Relaxed structures: Ba2V2Se2OF2

A uniaxial stress strained Ba2V2Se2OF2 along [100]. Positive strain is tensile. Indices refer to the conventional cell of the ordered crystal (I4/mmm). The atoms and the rest of the lattice relaxed, so that the only stress is the imposed one.

Ba2V2Se2OF2 (I4/mmm), spin-polarized, not the ground state, relaxed in BEEF-vdW (VASP):
{"group": "I4/mmm", "cell": {"a": 4.274, "c": 19.452}, "sites": [["Ba", "4e", 0, 0, 0.1678], ["F", "4d", 0, 0.5, 0.25], ["O", "2a", 0, 0, 0], ["Se", "4e", 0, 0, 0.412], ["V", "4c", 0, 0.5, 0]]}

Ba2V2Se2OF2 (I4/mmm), spin-polarized, not the ground state, relaxed in r2SCAN+D3(BJ) (our DFT code):
{"group": "I4/mmm", "cell": {"a": 4.271, "c": 18.802}, "sites": [["Ba", "4e", 0, 0, 0.1688], ["F", "4d", 0, 0.5, 0.25], ["O", "2a", 0, 0, 0], ["Se", "4e", 0, 0, 0.409], ["V", "4c", 0, 0.5, 0]]}

Ba2V2Se2OF2 (I4/mmm), spin-polarized, not the ground state, relaxed in AM05 (SIESTA):
{"group": "I4/mmm", "cell": {"a": 4.087, "c": 19.548}, "sites": [["Ba", "4e", 0, 0, 0.1671], ["F", "4d", 0, 0.5, 0.25], ["O", "2a", 0, 0, 0], ["Se", "4e", 0, 0, 0.4143], ["V", "4c", 0, 0.5, 0]]}

Ba2V2Se2OF2 (I4/mmm), -1.5% uniaxial strain along [100], spin-polarized, not the ground state, relaxed in r2SCAN (our DFT code):
{"group": "Immm", "cell": {"a": 4.222, "b": 4.299, "c": 19.136}, "sites": [["Ba", "4i", 0, 0, 0.1689], ["F", "4j", 0, 0.5, 0.2493], ["O", "2a", 0, 0, 0], ["Se", "4i", 0, 0, 0.4098], ["V", "2b", 0, 0.5, 0.5], ["V", "2d", 0, 0.5, 0]]}

Ba2V2Se2OF2 (I4/mmm), -1.5% uniaxial strain along [100], spin-polarized, not the ground state, relaxed in PBEsol (our DFT code) (doubtful):
{"group": "Immm", "cell": {"a": 3.985, "b": 4.121, "c": 19.496}, "sites": [["Ba", "4i", 0, 0, 0.1673], ["F", "4j", 0, 0.5, 0.2481], ["O", "2a", 0, 0, 0], ["Se", "4i", 0, 0, 0.4147], ["V", "2b", 0, 0.5, 0.5], ["V", "2d", 0, 0.5, 0]]}

Ba2V2Se2OF2 (I4/mmm), -1.5% uniaxial strain along [100], spin-polarized, not the ground state, relaxed in r2SCAN+D3(BJ) (our DFT code):
{"group": "Immm", "cell": {"a": 4.207, "b": 4.283, "c": 18.945}, "sites": [["Ba", "4i", 0, 0, 0.1686], ["F", "4j", 0, 0.5, 0.2493], ["O", "2a", 0, 0, 0], ["Se", "4i", 0, 0, 0.4093], ["V", "2b", 0, 0.5, 0.5], ["V", "2d", 0, 0.5, 0]]}

Ba2V2Se2OF2 (I4/mmm), -1.5% uniaxial strain along [100], spin-polarized, not the ground state, relaxed in HSE06 (our DFT code):
{"group": "Immm", "cell": {"a": 4.219, "b": 4.297, "c": 19.227}, "sites": [["Ba", "4i", 0, 0, 0.1691], ["F", "4j", 0, 0.5, 0.2494], ["O", "2a", 0, 0, 0], ["Se", "4i", 0, 0, 0.4098], ["V", "2b", 0, 0.5, 0.5], ["V", "2d", 0, 0.5, 0]]}

Ba2V2Se2OF2 (I4/mmm), -0.75% uniaxial strain along [100], spin-polarized, not the ground state, relaxed in r2SCAN (our DFT code) (doubtful: two programs disagree under PBEsol):
{"group": "Immm", "cell": {"a": 4.254, "b": 4.293, "c": 19.069}, "sites": [["Ba", "4i", 0, 0, 0.169], ["F", "4j", 0, 0.5, 0.2497], ["O", "2a", 0, 0, 0], ["Se", "4i", 0, 0, 0.4096], ["V", "2b", 0, 0.5, 0.5], ["V", "2d", 0, 0.5, 0]]}

Ba2V2Se2OF2 (I4/mmm), -0.75% uniaxial strain along [100], spin-polarized, not the ground state, relaxed in PBEsol (our DFT code) (doubtful):
{"group": "Immm", "cell": {"a": 4.015, "b": 4.115, "c": 19.426}, "sites": [["Ba", "4i", 0, 0, 0.1673], ["F", "4j", 0, 0.5, 0.2487], ["O", "2a", 0, 0, 0], ["Se", "4i", 0, 0, 0.4146], ["V", "2b", 0, 0.5, 0.5], ["V", "2d", 0, 0.5, 0]]}

Ba2V2Se2OF2 (I4/mmm), -0.75% uniaxial strain along [100], spin-polarized, not the ground state, relaxed in r2SCAN+D3(BJ) (our DFT code):
{"group": "Immm", "cell": {"a": 4.239, "b": 4.277, "c": 18.875}, "sites": [["Ba", "4i", 0, 0, 0.1687], ["F", "4j", 0, 0.5, 0.2497], ["O", "2a", 0, 0, 0], ["Se", "4i", 0, 0, 0.4092], ["V", "2b", 0, 0.5, 0.5], ["V", "2d", 0, 0.5, 0]]}

Ba2V2Se2OF2 (I4/mmm), -0.75% uniaxial strain along [100], spin-polarized, not the ground state, relaxed in HSE06 (our DFT code):
{"group": "Immm", "cell": {"a": 4.251, "b": 4.29, "c": 19.163}, "sites": [["Ba", "4i", 0, 0, 0.1692], ["F", "4j", 0, 0.5, 0.2497], ["O", "2a", 0, 0, 0], ["Se", "4i", 0, 0, 0.4097], ["V", "2b", 0, 0.5, 0.5], ["V", "2d", 0, 0.5, 0]]}

Ba2V2Se2OF2 (I4/mmm), +0.75% uniaxial strain along [100], spin-polarized, not the ground state, relaxed in r2SCAN (our DFT code):
{"group": "Immm", "cell": {"a": 4.28, "b": 4.318, "c": 18.934}, "sites": [["Ba", "4i", 0, 0, 0.1691], ["F", "4j", 0, 0.5, 0.2497], ["O", "2a", 0, 0, 0], ["Se", "4i", 0, 0, 0.4094], ["V", "2b", 0, 0.5, 0.5], ["V", "2d", 0, 0.5, 0]]}

Ba2V2Se2OF2 (I4/mmm), +0.75% uniaxial strain along [100], spin-polarized, not the ground state, relaxed in PBEsol (our DFT code):
{"group": "Immm", "cell": {"a": 4.037, "b": 4.076, "c": 19.477}, "sites": [["Ba", "4i", 0, 0, 0.1673], ["F", "4j", 0, 0.5, 0.2495], ["O", "2a", 0, 0, 0], ["Se", "4i", 0, 0, 0.4152], ["V", "2b", 0, 0.5, 0.5], ["V", "2d", 0, 0.5, 0]]}

Ba2V2Se2OF2 (I4/mmm), +0.75% uniaxial strain along [100], spin-polarized, not the ground state, relaxed in r2SCAN+D3(BJ) (our DFT code):
{"group": "Immm", "cell": {"a": 4.265, "b": 4.303, "c": 18.738}, "sites": [["Ba", "4i", 0, 0, 0.1688], ["F", "4j", 0, 0.5, 0.2497], ["O", "2a", 0, 0, 0], ["Se", "4i", 0, 0, 0.4089], ["V", "2b", 0, 0.5, 0.5], ["V", "2d", 0, 0.5, 0]]}

Ba2V2Se2OF2 (I4/mmm), +0.75% uniaxial strain along [100], spin-polarized, not the ground state, relaxed in HSE06 (our DFT code):
{"group": "Immm", "cell": {"a": 4.276, "b": 4.315, "c": 19.037}, "sites": [["Ba", "4i", 0, 0, 0.1692], ["F", "4j", 0, 0.5, 0.2497], ["O", "2a", 0, 0, 0], ["Se", "4i", 0, 0, 0.4094], ["V", "2b", 0, 0.5, 0.5], ["V", "2d", 0, 0.5, 0]]}

Ba2V2Se2OF2 (I4/mmm), +1.5% uniaxial strain along [100], spin-polarized, not the ground state, relaxed in r2SCAN (our DFT code) (doubtful: two programs disagree under PBEsol):
{"group": "Immm", "cell": {"a": 4.273, "b": 4.35, "c": 18.872}, "sites": [["Ba", "4i", 0, 0, 0.1691], ["F", "4j", 0, 0.5, 0.2494], ["O", "2a", 0, 0, 0], ["Se", "4i", 0, 0, 0.4092], ["V", "2b", 0, 0.5, 0.5], ["V", "2d", 0, 0.5, 0]]}

Ba2V2Se2OF2 (I4/mmm), +1.5% uniaxial strain along [100], spin-polarized, not the ground state, relaxed in PBEsol (our DFT code) (doubtful):
{"group": "Immm", "cell": {"a": 4.09, "b": 4.106, "c": 19.249}, "sites": [["Ba", "4i", 0, 0, 0.1673], ["F", "4j", 0, 0.5, 0.2498], ["O", "2a", 0, 0, 0], ["Se", "4i", 0, 0, 0.4143], ["V", "2b", 0, 0.5, 0.5], ["V", "2d", 0, 0.5, 0]]}

Ba2V2Se2OF2 (I4/mmm), +1.5% uniaxial strain along [100], spin-polarized, not the ground state, relaxed in BEEF-vdW (VASP):
{"group": "Immm", "cell": {"a": 4.257, "b": 4.338, "c": 19.336}, "sites": [["Ba", "4i", 0, 0, 0.1678], ["F", "4j", 0, 0.5, 0.2492], ["O", "2a", 0, 0, 0], ["Se", "4i", 0, 0, 0.4117], ["V", "2b", 0, 0.5, 0.5], ["V", "2d", 0, 0.5, 0]]}

Ba2V2Se2OF2 (I4/mmm), +1.5% uniaxial strain along [100], spin-polarized, not the ground state, relaxed in r2SCAN+D3(BJ) (our DFT code):
{"group": "Immm", "cell": {"a": 4.259, "b": 4.335, "c": 18.672}, "sites": [["Ba", "4i", 0, 0, 0.1689], ["F", "4j", 0, 0.5, 0.2493], ["O", "2a", 0, 0, 0], ["Se", "4i", 0, 0, 0.4087], ["V", "2b", 0, 0.5, 0.5], ["V", "2d", 0, 0.5, 0]]}

Ba2V2Se2OF2 (I4/mmm), +1.5% uniaxial strain along [100], spin-polarized, not the ground state, relaxed in HSE06 (our DFT code):
{"group": "Immm", "cell": {"a": 4.27, "b": 4.347, "c": 18.977}, "sites": [["Ba", "4i", 0, 0, 0.1693], ["F", "4j", 0, 0.5, 0.2495], ["O", "2a", 0, 0, 0], ["Se", "4i", 0, 0, 0.4093], ["V", "2b", 0, 0.5, 0.5], ["V", "2d", 0, 0.5, 0]]}

Ba2V2Se2OF2 (I4/mmm), +1.5% uniaxial strain along [100], spin-polarized, not the ground state, relaxed in AM05 (SIESTA) (doubtful):
{"group": "Immm", "cell": {"a": 4.07, "b": 4.148, "c": 19.443}, "sites": [["Ba", "4i", 0, 0, 0.1671], ["F", "4j", 0, 0.5, 0.249], ["O", "2a", 0, 0, 0], ["Se", "4i", 0, 0, 0.4141], ["V", "2b", 0, 0.5, 0.5], ["V", "2d", 0, 0.5, 0]]}

Ba2V2Se2OF2 (I4/mmm), +1.5% uniaxial strain along [100], other dimensions held, spin-polarized, not the ground state, relaxed in r2SCAN (our DFT code):
{"group": "Immm", "cell": {"a": 4.286, "b": 4.35, "c": 19.0}, "sites": [["Ba", "4i", 0, 0, 0.1693], ["F", "4j", 0, 0.5, 0.2495], ["O", "2a", 0, 0, 0], ["Se", "4i", 0, 0, 0.4096], ["V", "2b", 0, 0.5, 0.5], ["V", "2d", 0, 0.5, 0]]}

Ba2V2Se2OF2 (I4/mmm), +1.5% uniaxial strain along [100], other dimensions held, spin-polarized, not the ground state, relaxed in PBEsol (our DFT code):
{"group": "Immm", "cell": {"a": 4.045, "b": 4.106, "c": 19.531}, "sites": [["Ba", "4i", 0, 0, 0.1675], ["F", "4j", 0, 0.5, 0.2492], ["O", "2a", 0, 0, 0], ["Se", "4i", 0, 0, 0.4154], ["V", "2b", 0, 0.5, 0.5], ["V", "2d", 0, 0.5, 0]]}

Ba2V2Se2OF2 (I4/mmm), +1.5% uniaxial strain along [100], other dimensions held, spin-polarized, not the ground state, relaxed in r2SCAN+D3(BJ) (our DFT code):
{"group": "Immm", "cell": {"a": 4.271, "b": 4.335, "c": 18.806}, "sites": [["Ba", "4i", 0, 0, 0.169], ["F", "4j", 0, 0.5, 0.2495], ["O", "2a", 0, 0, 0], ["Se", "4i", 0, 0, 0.4091], ["V", "2b", 0, 0.5, 0.5], ["V", "2d", 0, 0.5, 0]]}

Ba2V2Se2OF2 (I4/mmm), +1.5% uniaxial strain along [100], other dimensions held, spin-polarized, not the ground state, relaxed in HSE06 (our DFT code):
{"group": "Immm", "cell": {"a": 4.283, "b": 4.347, "c": 19.098}, "sites": [["Ba", "4i", 0, 0, 0.1694], ["F", "4j", 0, 0.5, 0.2496], ["O", "2a", 0, 0, 0], ["Se", "4i", 0, 0, 0.4096], ["V", "2b", 0, 0.5, 0.5], ["V", "2d", 0, 0.5, 0]]}
